Relaxed structures from a DFT study of interstitial Al in HfSiO4 (I41/amd)

They can include metastable forms and reference structures, such as a clean host or a free molecule. Learned potentials proposed many of the starting structures, and made any amorphous part.

A periodic cell (AlHf42O168Si42, charge -1), relaxed in r2SCAN:
253
Lattice="-13.1625 0 5.9708 -6.5812 -13.1625 0 3.2906 3.2906 14.927" pbc="T T T"
O -4.5 -8.228 0.316
Si -3.277 -4.93 0.74
O -6.587 -10.299 1.146
O -6.568 -12.728 1.15
O -9.869 -12.728 1.819
O -3.285 -6.162 1.797
O -3.287 -3.708 1.807
Si -6.576 -11.513 2.228
Si -6.582 -4.936 2.238
Hf -3.281 -1.65 2.248
O -5.381 -8.253 2.617
O -7.8 -8.212 2.646
O -1.203 -1.629 2.645
O -5.362 -1.663 2.652
O -11.947 -11.518 3.322
O -7.792 -11.516 3.306
O -7.796 -4.93 3.315
O -5.369 -4.937 3.314
Hf -9.868 -11.517 3.727
Si -6.577 -8.216 3.718
Hf -3.29 -4.977 3.718
Hf -9.85 -4.928 3.739
Si -6.571 -1.653 3.739
O -9.857 -9.439 4.139
O -3.392 -7.089 4.061
O -9.862 -7.007 4.139
O -9.856 -2.85 4.14
O -3.33 -0.424 4.111
O -3.241 -2.861 4.153
O -13.131 -9.451 4.826
O -6.582 -9.432 4.795
O -13.115 -7.01 4.823
O -6.562 -7.002 4.799
O -6.567 -2.865 4.824
O -6.567 -0.431 4.808
O 0.06 -0.413 4.785
Hf -13.153 -11.53 5.229
Hf -6.562 -11.487 5.203
Si -9.857 -8.223 5.218
Hf -13.14 -4.934 5.211
Hf -6.528 -4.93 5.239
Si -9.852 -1.635 5.221
Si -3.273 -1.623 5.215
O -2.113 -5.306 5.396
O -17.665 -11.514 5.623
O -15.234 -11.521 5.624
O -11.073 -11.518 5.633
O -8.64 -11.512 5.624
O -11.068 -4.931 5.624
O -8.638 -4.936 5.639
O -4.465 -4.914 5.615
O -2.015 -1.46 6.221
O -4.518 -8.267 6.284
O -15.222 -8.222 6.276
O -11.073 -8.227 6.292
O -8.642 -8.213 6.296
O -4.476 -1.655 6.308
O -11.077 -1.635 6.291
O -8.641 -1.642 6.304
Si -16.449 -11.526 6.703
Si -9.853 -11.512 6.714
Hf -13.147 -8.24 6.704
Hf -6.575 -8.21 6.713
Si -3.199 -4.955 6.708
Si -9.858 -4.936 6.712
Hf -6.55 -1.661 6.739
Hf -13.15 -1.639 6.711
O -13.159 -10.32 7.123
O -6.588 -10.257 7.13
O -13.136 -6.16 7.105
O -6.583 -6.151 7.128
O -13.128 -3.716 7.093
O -6.578 0.42 7.119
O 0.085 0.518 7.08
O -6.609 -3.728 7.162
O -16.447 -10.31 7.777
O -9.853 -10.28 7.777
O -9.884 -6.155 7.788
O -3.36 -6.226 7.777
O -9.888 -3.718 7.788
Si -1.808 -3.628 7.751
O -9.875 0.422 7.784
O -3.278 0.465 7.815
O -3.901 -3.849 8.014
Si -13.153 -11.534 8.206
Si -6.566 -11.471 8.21
Hf -16.461 -8.241 8.189
Hf -9.865 -8.226 8.2
Hf -3.297 -8.219 8.192
Si -6.63 -4.954 8.229
Si -13.146 -4.934 8.164
Hf -9.87 -1.653 8.201
Hf -3.276 -1.654 8.26
O -14.38 -8.265 8.585
O -11.94 -8.284 8.58
O -7.802 -8.206 8.629
O -5.374 -8.225 8.632
O -11.941 -1.662 8.611
O -7.823 -1.65 8.64
O -5.404 -1.616 8.627
O -1.118 -1.198 8.663
O -1.368 -4.737 9.109
O -14.377 -4.918 9.202
O -18.519 -11.503 9.273
O -14.373 -11.545 9.28
O -11.942 -11.525 9.29
O -11.953 -4.944 9.266
O -7.873 -4.933 9.281
O -1.195 1.68 9.295
O 1.232 1.665 9.287
O -5.519 -5.102 9.412
Hf -16.442 -11.53 9.689
Si -13.158 -8.285 9.651
Si -6.59 -8.22 9.71
Hf -3.477 -4.967 9.736
Hf -9.906 -4.937 9.707
Si -13.153 -1.66 9.702
Si -6.598 -1.654 9.71
Si 0.049 -1.536 9.713
Hf -3.279 1.637 9.688
O -16.445 -9.483 10.096
O -9.861 -9.447 10.106
O -9.899 -7.013 10.119
O -3.309 -7.026 10.122
O -9.881 -2.867 10.117
O -9.871 -0.435 10.112
O -3.277 -2.865 10.181
O -3.309 -0.413 10.152
O -13.125 -7.052 10.681
O -13.167 -9.48 10.751
O -6.577 -9.439 10.787
O -6.634 -7.032 10.822
O -13.182 -2.872 10.78
O -6.59 -2.877 10.787
O -6.59 -0.446 10.803
O 0.128 -0.386 10.859
Hf -13.219 -5.008 11.109
Si -16.474 -8.255 11.164
Si -9.878 -8.237 11.191
Si -3.297 -8.24 11.196
Hf -6.644 -4.953 11.229
Si -9.868 -1.65 11.192
Si -3.283 -1.632 11.222
Hf -6.571 1.624 11.197
Hf 0.012 1.67 11.211
O -17.65 -11.503 11.588
O -15.222 -11.54 11.604
O -11.132 -4.908 11.615
O -8.697 -4.944 11.625
O -2.071 -4.947 11.59
O -4.502 1.648 11.612
O -2.062 1.645 11.616
O 2.087 1.669 11.609
O -4.536 -4.939 11.65
O -15.243 -8.249 12.223
O -11.093 -8.264 12.266
O -8.668 -8.227 12.281
O -4.512 -8.231 12.278
O -8.653 -1.66 12.276
O -11.081 -1.638 12.273
O -4.5 -1.644 12.303
O -2.06 -1.599 12.294
Hf -13.175 -8.242 12.627
Hf -6.593 -8.224 12.692
Si -9.919 -4.934 12.697
Si -3.273 -4.933 12.682
Hf -6.573 -1.651 12.695
Hf 0.017 -1.613 12.696
Hf -13.135 -1.511 12.677
Si -9.861 1.639 12.678
Si -3.284 1.649 12.688
O -13.131 -6.229 12.933
O -13.156 -10.316 13.094
O -6.578 -10.289 13.11
O -6.601 -6.152 13.118
O -6.598 -3.718 13.116
O -13.261 -3.65 13.137
O -6.568 0.416 13.114
O 0.008 0.445 13.131
O -16.442 -10.312 13.76
O -9.866 -10.3 13.772
O -9.923 -6.152 13.775
O -3.281 -6.149 13.764
O -9.904 -3.723 13.783
O -3.266 -3.715 13.763
O -9.864 0.423 13.761
O -3.288 0.437 13.776
Hf -9.886 -8.227 14.179
Hf -3.293 -8.223 14.176
Al -13.02 -5.088 14.173
Si -6.585 -4.933 14.192
Hf -9.855 -1.648 14.183
Hf -3.28 -1.638 14.187
Si -6.572 1.643 14.181
Si 0.007 1.664 14.197
O -14.384 -8.224 14.564
O -11.951 -8.204 14.594
O -7.804 -8.221 14.595
O -5.368 -8.217 14.593
O -11.898 -1.636 14.604
O -7.787 -1.641 14.598
O -5.356 -1.65 14.603
O -1.205 -1.639 14.591
O -7.795 -4.934 15.271
O -5.358 -4.932 15.257
O -7.788 1.647 15.261
O -5.359 1.655 15.266
O -1.212 1.665 15.269
O 1.229 1.663 15.265
O -11.908 -4.955 15.429
Si -13.181 -8.207 15.657
Si -6.585 -8.221 15.671
Hf -9.871 -4.935 15.718
Hf -3.285 -4.934 15.664
Si -6.572 -1.64 15.68
Hf -3.282 1.646 15.678
Hf -9.863 1.651 15.665
O -16.444 -9.454 16.088
O -9.876 -9.444 16.089
O -9.858 -7.009 16.096
O -9.841 -2.858 16.099
O -3.285 -2.861 16.083
O -9.859 -0.421 16.092
O -3.289 -0.429 16.084
O -13.166 -9.416 16.75
O -13.227 -6.964 16.713
O -13.2 -2.805 16.72
O -6.581 -7.004 16.751
O -6.576 -2.857 16.755
O -6.572 -0.419 16.753
Si -9.871 -8.228 17.168
Hf -13.142 -4.881 17.19
Hf -6.573 -4.931 17.167
Si -9.851 -1.638 17.169
Hf -6.572 1.655 17.164
O -8.643 -4.943 17.59
O -4.499 1.644 17.585
O -8.641 1.653 17.578
O -11.08 -4.92 17.653
O -15.242 -8.231 18.247
O -11.095 -8.212 18.237
O -8.635 -1.631 18.245
O -11.063 -1.666 18.254
Hf -13.168 -8.215 18.647
Si -9.842 -4.938 18.686
Si -9.859 1.655 18.654
O -13.158 -6.141 19.058
O -13.161 -3.704 19.06
O -6.569 2.872 19.064
O -9.865 0.435 19.725
O -9.861 2.868 19.738
Si -13.153 -4.927 20.14
O -11.929 -1.64 20.559

A periodic cell (AlHf42O168Si42, charge -3), relaxed in r2SCAN:
253
Lattice="-13.1625 0 5.9708 -6.5812 -13.1625 0 3.2906 3.2906 14.927" pbc="T T T"
O -4.507 -8.161 0.354
Si -3.274 -4.9 0.749
O -6.574 -12.703 1.153
O -6.591 -10.27 1.16
O -9.87 -12.702 1.825
O -3.287 -6.125 1.813
O -3.287 -3.673 1.806
Si -6.579 -11.489 2.232
Si -6.575 -4.909 2.249
Hf -3.278 -1.623 2.248
O -5.383 -8.227 2.638
O -1.198 -1.599 2.633
O -7.806 -8.183 2.655
O -5.355 -1.651 2.659
O -11.933 -11.477 3.315
O -7.794 -11.492 3.309
O -7.79 -4.905 3.318
O -5.365 -4.91 3.328
Hf -9.869 -11.489 3.73
Si -6.585 -8.193 3.73
Hf -9.846 -4.876 3.729
Hf -3.277 -4.942 3.738
Si -6.572 -1.632 3.738
O -9.854 -9.411 4.143
O -3.378 -7.053 4.072
O -9.863 -6.975 4.139
O -9.846 -2.826 4.148
O -3.247 -2.83 4.139
O -3.308 -0.398 4.124
O -13.134 -9.424 4.842
O -6.591 -9.413 4.801
O -13.106 -6.984 4.831
O -6.562 -6.977 4.808
O -6.575 -2.844 4.823
O -6.552 -0.414 4.811
O 0.043 -0.387 4.78
Hf -13.158 -11.51 5.227
Hf -6.567 -11.476 5.213
Si -9.852 -8.191 5.216
Hf -13.137 -4.91 5.219
Si -9.844 -1.607 5.213
Si -3.279 -1.608 5.215
Hf -6.504 -4.905 5.253
O -2.119 -5.197 5.41
O -17.676 -11.496 5.649
O -11.073 -11.505 5.632
O -8.643 -11.5 5.627
O -11.064 -4.903 5.626
O -8.627 -4.913 5.638
O -4.449 -4.882 5.644
O -15.222 -11.506 5.652
O -2.033 -1.52 6.246
O -11.067 -8.202 6.293
O -8.636 -8.19 6.295
O -4.519 -8.243 6.281
O -15.221 -8.148 6.313
O -11.069 -1.601 6.286
O -8.634 -1.603 6.304
O -4.485 -1.645 6.296
Si -16.449 -11.495 6.709
Si -9.856 -11.516 6.717
Hf -13.146 -8.214 6.714
Hf -6.562 -8.191 6.725
Si -9.849 -4.913 6.709
Hf -13.144 -1.614 6.703
Hf -6.535 -1.638 6.744
Si -3.165 -4.882 6.773
O -13.153 -10.298 7.128
O -6.58 -10.245 7.134
O -13.128 -6.131 7.116
O -6.577 -6.126 7.136
O -13.124 -3.688 7.094
O -6.57 0.439 7.124
O 0.084 0.522 7.074
O -6.618 -3.706 7.168
O -16.447 -10.276 7.782
O -9.855 -10.276 7.771
O -3.338 -6.204 7.799
O -9.875 -6.133 7.783
O -9.873 -3.691 7.781
Si -1.56 -3.722 7.819
O -9.872 0.453 7.795
O -3.275 0.456 7.81
O -3.934 -3.816 7.985
Si -13.15 -11.514 8.207
Si -6.565 -11.472 8.204
Hf -16.458 -8.205 8.204
Hf -9.861 -8.216 8.194
Hf -3.26 -8.222 8.195
Si -13.144 -4.903 8.177
Si -6.619 -4.93 8.238
Hf -3.206 -1.738 8.245
Hf -9.857 -1.625 8.195
O -14.377 -8.253 8.587
O -11.936 -8.27 8.575
O -7.799 -8.191 8.626
O -5.373 -8.203 8.635
O -11.932 -1.617 8.598
O -7.808 -1.627 8.64
O -5.383 -1.61 8.624
O -1.13 -1.139 8.679
O -14.379 -4.88 9.203
O -18.521 -11.483 9.274
O -14.372 -11.525 9.278
O -11.937 -11.51 9.287
O -11.936 -4.903 9.255
O -7.864 -4.911 9.29
O -1.193 1.703 9.288
O 1.229 1.666 9.287
O -5.507 -5.088 9.418
Hf -16.444 -11.505 9.688
Si -13.153 -8.254 9.653
Si -6.587 -8.203 9.71
Hf -3.456 -4.956 9.728
Hf -9.905 -4.92 9.71
Si -13.145 -1.619 9.684
Si -6.577 -1.642 9.706
Si 0.04 -1.513 9.713
Hf -3.27 1.624 9.674
O -16.453 -9.455 10.099
O -9.85 -9.444 10.094
O -9.883 -7.005 10.1
O -3.271 -7.016 10.136
O -9.865 -2.844 10.107
O -9.866 -0.417 10.111
O -3.309 -0.418 10.146
O -3.275 -2.868 10.187
O -13.127 -7.01 10.649
O -13.163 -9.459 10.743
O -13.156 -2.83 10.748
O -6.578 -9.421 10.785
O -6.639 -7.014 10.824
O -6.582 -2.866 10.784
O -6.58 -0.434 10.8
O 0.136 -0.358 10.86
Si -16.474 -8.226 11.166
Si -9.871 -8.228 11.173
Si -3.304 -8.233 11.207
Hf -13.201 -4.954 11.162
Hf -6.641 -4.939 11.235
Si -9.858 -1.634 11.189
Si -3.285 -1.626 11.221
Hf -6.566 1.64 11.192
Hf 0.019 1.689 11.204
O -17.654 -11.499 11.58
O -15.23 -11.53 11.597
O -11.099 -4.881 11.577
O -8.688 -4.946 11.645
O -2.078 -4.912 11.624
O -4.487 1.649 11.605
O -2.051 1.634 11.603
O 2.087 1.678 11.616
O -4.537 -4.934 11.653
O -11.094 -8.25 12.229
O -15.24 -8.224 12.21
O -8.668 -8.214 12.269
O -4.532 -8.198 12.28
O -11.072 -1.621 12.266
O -8.645 -1.648 12.272
O -4.502 -1.641 12.302
O -2.068 -1.586 12.301
Hf -13.172 -8.245 12.638
Hf -6.603 -8.201 12.702
Si -9.932 -4.924 12.702
Si -3.285 -4.913 12.698
Hf -13.133 -1.552 12.665
Hf -6.573 -1.634 12.7
Hf 0.013 -1.585 12.694
Si -9.868 1.642 12.674
Si -3.269 1.642 12.679
O -13.139 -6.181 12.832
O -13.162 -10.345 13.022
O -13.209 -3.628 13.048
O -6.58 -10.269 13.109
O -6.601 -6.131 13.128
O -6.601 -3.7 13.121
O -6.565 0.419 13.123
O 0.006 0.468 13.134
O -16.491 -10.315 13.755
O -9.804 -10.312 13.76
O -9.989 -6.145 13.776
O -3.29 -6.125 13.785
O -9.889 -3.707 13.78
O -3.288 -3.696 13.779
O -9.859 0.425 13.754
O -3.29 0.437 13.773
Hf -9.922 -8.248 14.168
Hf -3.291 -8.202 14.178
Si -6.602 -4.911 14.204
Hf -9.863 -1.643 14.186
Hf -3.28 -1.624 14.195
Si -6.57 1.672 14.166
Si 0.008 1.687 14.197
O -14.442 -8.477 14.544
O -11.884 -8.518 14.546
Al -13.079 -5.811 14.507
O -7.804 -8.197 14.597
O -5.367 -8.198 14.602
O -11.906 -1.62 14.606
O -7.79 -1.615 14.6
O -5.356 -1.625 14.609
O -1.204 -1.613 14.601
O -14.485 -4.798 15.166
O -7.787 1.688 15.244
O -5.352 1.693 15.246
O -7.815 -4.919 15.276
O -5.371 -4.902 15.267
O -1.204 1.681 15.276
O 1.234 1.689 15.26
O -11.939 -4.86 15.439
Si -13.163 -7.933 15.543
Si -6.59 -8.195 15.674
Hf -9.938 -4.915 15.714
Hf -3.293 -4.908 15.681
Si -6.575 -1.587 15.686
Hf -9.86 1.672 15.66
Hf -3.28 1.671 15.674
O -16.5 -9.451 16.107
O -9.821 -9.443 16.112
O -9.922 -7.002 16.094
O -9.841 -2.836 16.104
O -3.282 -2.836 16.096
O -9.86 -0.399 16.097
O -3.281 -0.405 16.091
O -13.152 -9.292 16.719
O -13.222 -2.759 16.745
O -6.569 -0.362 16.749
O -6.578 -6.977 16.754
O -6.582 -2.815 16.756
O -13.243 -6.952 16.981
Hf -6.567 1.809 17.126
Si -9.871 -8.214 17.173
Hf -6.589 -4.895 17.165
Hf -13.147 -4.847 17.236
Si -9.852 -1.616 17.173
O -8.649 -4.931 17.595
O -8.636 1.694 17.57
O -4.495 1.682 17.578
O -11.083 -4.887 17.677
O -8.635 -1.607 18.249
O -15.277 -8.245 18.285
O -11.064 -8.217 18.276
O -11.063 -1.644 18.261
Hf -13.171 -8.176 18.636
Si -9.85 1.677 18.65
Si -9.838 -4.915 18.697
O -13.162 -3.659 19.088
O -6.563 2.895 19.051
O -13.151 -6.101 19.159
O -9.848 0.457 19.722
O -9.87 2.883 19.743
Si -13.156 -4.87 20.183
O -11.927 -1.609 20.569

A periodic cell (AlHf42O168Si42, charge -2, atomic moments summing to 0.5 μB), relaxed in r2SCAN:
253
Lattice="-13.1625 0 5.9708 -6.5812 -13.1625 0 3.2906 3.2906 14.927" pbc="T T T"
O -4.506 -8.195 0.335
Si -3.278 -4.915 0.745
O -6.57 -12.724 1.155
O -6.59 -10.29 1.153
O -9.866 -12.714 1.818
O -3.287 -6.147 1.8
O -3.29 -3.689 1.804
Si -6.578 -11.507 2.23
Si -6.579 -4.923 2.241
Hf -3.281 -1.638 2.248
O -7.803 -8.202 2.647
O -5.386 -8.247 2.623
O -1.201 -1.629 2.649
O -5.363 -1.66 2.652
O -11.938 -11.497 3.312
O -7.794 -11.512 3.306
O -7.796 -4.918 3.312
O -5.368 -4.927 3.318
Hf -9.869 -11.502 3.724
Si -6.583 -8.214 3.723
Hf -3.284 -4.96 3.725
Hf -9.847 -4.892 3.732
Si -6.576 -1.645 3.734
O -9.855 -9.423 4.135
O -3.39 -7.078 4.058
O -9.861 -6.987 4.134
O -9.856 -2.831 4.139
O -3.245 -2.843 4.146
O -3.332 -0.41 4.107
O -13.127 -9.438 4.832
O -6.589 -9.433 4.795
O -13.103 -6.995 4.829
O -6.565 -6.997 4.799
O -6.579 -2.859 4.817
O -6.561 -0.425 4.804
O 0.051 -0.415 4.791
Hf -13.159 -11.524 5.222
Hf -6.566 -11.5 5.208
Si -9.853 -8.204 5.211
Hf -13.137 -4.921 5.213
Hf -6.518 -4.925 5.239
Si -9.852 -1.615 5.211
Si -3.282 -1.609 5.211
O -2.121 -5.264 5.397
O -17.675 -11.507 5.634
O -15.229 -11.517 5.635
O -11.076 -11.512 5.625
O -8.645 -11.511 5.621
O -11.065 -4.914 5.621
O -8.635 -4.923 5.634
O -4.46 -4.893 5.627
O -2.035 -1.456 6.232
O -4.524 -8.258 6.275
O -15.221 -8.186 6.289
O -11.069 -8.215 6.284
O -8.638 -8.204 6.29
O -11.077 -1.613 6.286
O -8.641 -1.618 6.297
O -4.488 -1.649 6.295
Si -16.451 -11.516 6.701
Si -9.858 -11.519 6.71
Hf -13.145 -8.233 6.7
Hf -6.571 -8.213 6.714
Si -9.854 -4.924 6.707
Si -3.184 -4.913 6.736
Hf -6.546 -1.654 6.735
Hf -13.147 -1.631 6.712
O -13.161 -10.317 7.118
O -6.584 -10.27 7.125
O -13.132 -6.151 7.111
O -6.585 -6.144 7.125
O -13.127 -3.709 7.088
O -6.578 0.424 7.114
O 0.079 0.498 7.078
O -6.614 -3.722 7.157
O -16.451 -10.298 7.773
O -9.854 -10.282 7.767
O -3.361 -6.207 7.783
O -9.882 -6.147 7.778
O -9.88 -3.705 7.781
Si -1.645 -3.694 7.766
O -9.878 0.432 7.787
O -3.287 0.456 7.808
O -3.898 -3.812 7.992
Si -13.155 -11.531 8.2
Si -6.567 -11.487 8.204
Hf -16.463 -8.227 8.191
Hf -9.861 -8.224 8.187
Hf -3.283 -8.212 8.183
Si -13.147 -4.923 8.169
Si -6.627 -4.947 8.226
Hf -3.233 -1.699 8.243
Hf -9.865 -1.644 8.199
O -14.381 -8.282 8.57
O -11.937 -8.301 8.561
O -7.798 -8.205 8.62
O -5.374 -8.218 8.627
O -11.941 -1.666 8.617
O -7.814 -1.641 8.635
O -5.391 -1.61 8.62
O -1.136 -1.151 8.695
O -14.381 -4.899 9.197
O -1.371 -4.749 9.165
O -18.521 -11.501 9.273
O -14.376 -11.546 9.273
O -11.944 -11.523 9.283
O -11.944 -4.92 9.256
O -7.869 -4.926 9.279
O -1.195 1.687 9.291
O 1.228 1.661 9.285
O -5.512 -5.088 9.404
Si -13.156 -8.291 9.63
Hf -16.445 -11.525 9.684
Si -6.587 -8.213 9.704
Hf -3.467 -4.953 9.73
Hf -9.905 -4.932 9.706
Si -13.154 -1.66 9.711
Si -6.585 -1.651 9.702
Si 0.04 -1.52 9.724
Hf -3.277 1.628 9.675
O -16.458 -9.476 10.089
O -9.847 -9.45 10.09
O -9.89 -7.016 10.098
O -3.288 -7.016 10.123
O -9.872 -2.858 10.112
O -9.878 -0.432 10.111
O -3.317 -0.413 10.147
O -3.268 -2.86 10.179
O -13.127 -7.048 10.628
O -13.169 -9.489 10.729
O -6.577 -9.43 10.783
O -6.633 -7.023 10.816
O -13.189 -2.863 10.805
O -6.586 -2.871 10.782
O -6.587 -0.447 10.8
O 0.14 -0.367 10.867
Hf -13.204 -5.009 11.136
Si -16.48 -8.247 11.156
Si -9.87 -8.238 11.172
Si -3.3 -8.232 11.194
Hf -6.641 -4.945 11.224
Si -9.873 -1.646 11.193
Si -3.285 -1.625 11.219
Hf -6.569 1.618 11.189
Hf 0.014 1.683 11.209
O -17.651 -11.506 11.582
O -15.227 -11.54 11.595
O -11.105 -4.904 11.584
O -8.687 -4.947 11.633
O -2.071 -4.928 11.613
O -4.497 1.645 11.604
O -2.058 1.64 11.609
O 2.086 1.679 11.612
O -4.538 -4.931 11.65
O -15.247 -8.252 12.202
O -11.09 -8.277 12.233
O -8.665 -8.215 12.269
O -4.52 -8.214 12.275
O -11.084 -1.643 12.277
O -8.655 -1.65 12.272
O -4.503 -1.644 12.301
O -2.068 -1.585 12.301
Hf -13.175 -8.276 12.595
Hf -6.595 -8.21 12.694
Si -9.922 -4.925 12.695
Si -3.28 -4.922 12.688
Hf -13.151 -1.568 12.7
Hf -6.578 -1.647 12.696
Hf 0.014 -1.593 12.701
Si -9.864 1.64 12.674
Si -3.28 1.648 12.681
O -13.129 -6.269 12.826
O -13.158 -10.343 13.052
O -6.577 -10.275 13.111
O -6.595 -6.141 13.119
O -13.185 -3.79 13.146
O -6.599 -3.708 13.115
O -6.567 0.41 13.117
O 0.01 0.46 13.138
O -16.462 -10.313 13.753
O -9.843 -10.303 13.764
O -9.961 -6.142 13.775
O -3.288 -6.135 13.775
O -9.88 -3.711 13.778
O -3.278 -3.705 13.771
O -9.863 0.425 13.756
O -3.293 0.441 13.775
Hf -9.898 -8.229 14.165
Hf -3.29 -8.213 14.174
Si -6.591 -4.921 14.193
Hf -9.861 -1.645 14.185
Hf -3.284 -1.629 14.19
Si -6.572 1.65 14.171
Si 0.009 1.681 14.2
Al -13.062 -5.473 14.33
O -14.411 -8.311 14.535
O -11.919 -8.312 14.553
O -7.802 -8.205 14.594
O -5.364 -8.207 14.594
O -11.915 -1.64 14.607
O -7.79 -1.624 14.598
O -5.358 -1.637 14.606
O -1.207 -1.623 14.597
O -7.789 1.668 15.249
O -7.799 -4.925 15.272
O -5.364 -4.913 15.26
O -5.357 1.677 15.254
O -1.209 1.676 15.271
O 1.233 1.678 15.267
O -11.91 -4.856 15.451
Si -13.174 -8.013 15.594
Si -6.584 -8.206 15.669
Hf -9.9 -4.916 15.719
Hf -3.291 -4.924 15.671
Si -6.576 -1.606 15.682
Hf -9.866 1.666 15.659
Hf -3.281 1.66 15.674
O -16.469 -9.448 16.09
O -9.85 -9.441 16.093
O -9.889 -6.999 16.096
O -3.285 -2.85 16.089
O -9.832 -2.84 16.102
O -9.866 -0.405 16.095
O -3.288 -0.417 16.086
O -13.163 -9.32 16.707
O -6.574 -6.989 16.749
O -13.219 -2.77 16.749
O -6.571 -0.38 16.747
O -6.58 -2.828 16.756
O -13.206 -6.949 16.877
Hf -6.573 1.748 17.136
Si -9.87 -8.219 17.165
Hf -6.58 -4.909 17.161
Hf -13.139 -4.844 17.221
Si -9.852 -1.621 17.171
O -8.641 -4.934 17.593
O -8.639 1.678 17.571
O -4.501 1.668 17.576
O -11.08 -4.897 17.677
O -8.634 -1.611 18.247
O -15.262 -8.232 18.262
O -11.074 -8.217 18.257
O -11.061 -1.655 18.26
Hf -13.168 -8.189 18.631
Si -9.835 -4.925 18.692
Si -9.855 1.669 18.651
O -6.571 2.888 19.045
O -13.159 -6.119 19.111
O -13.163 -3.674 19.082
O -9.858 0.448 19.722
O -9.865 2.876 19.74
Si -13.157 -4.898 20.161
O -11.928 -1.623 20.567
